Relaxed structures: K2HgTe

In K2HgTe, every K atom was replaced by Rb or Cs. Each began in the structure of K2HgTe, and the atoms and the lattice relaxed within its symmetry.

K2HgTe (Fm-3m), relaxed in PBEsol (Quantum ESPRESSO):
{"group": "Fm-3m", "cell": {"a": 8.158}, "sites": [["Hg", "4a", 0, 0, 0], ["K", "8c", 0.25, 0.25, 0.25], ["Te", "4b", 0, 0, 0.5]]}

Rb2HgTe (Fm-3m), relaxed in PBEsol (Quantum ESPRESSO):
{"group": "Fm-3m", "cell": {"a": 8.463}, "sites": [["Hg", "4a", 0, 0, 0], ["Rb", "8c", 0.25, 0.25, 0.25], ["Te", "4b", 0, 0, 0.5]]}

Cs2HgTe (Fm-3m), relaxed in PBEsol (Quantum ESPRESSO):
{"group": "Fm-3m", "cell": {"a": 8.776}, "sites": [["Cs", "8c", 0.25, 0.25, 0.25], ["Hg", "4a", 0, 0, 0], ["Te", "4b", 0, 0, 0.5]]}

Rb2HgTe (Fm-3m), held on the lattice of K2HgTe, relaxed in PBEsol (Quantum ESPRESSO):
{"group": "Fm-3m", "cell": {"a": 8.158}, "sites": [["Hg", "4a", 0, 0, 0], ["Rb", "8c", 0.25, 0.25, 0.25], ["Te", "4b", 0, 0, 0.5]]}
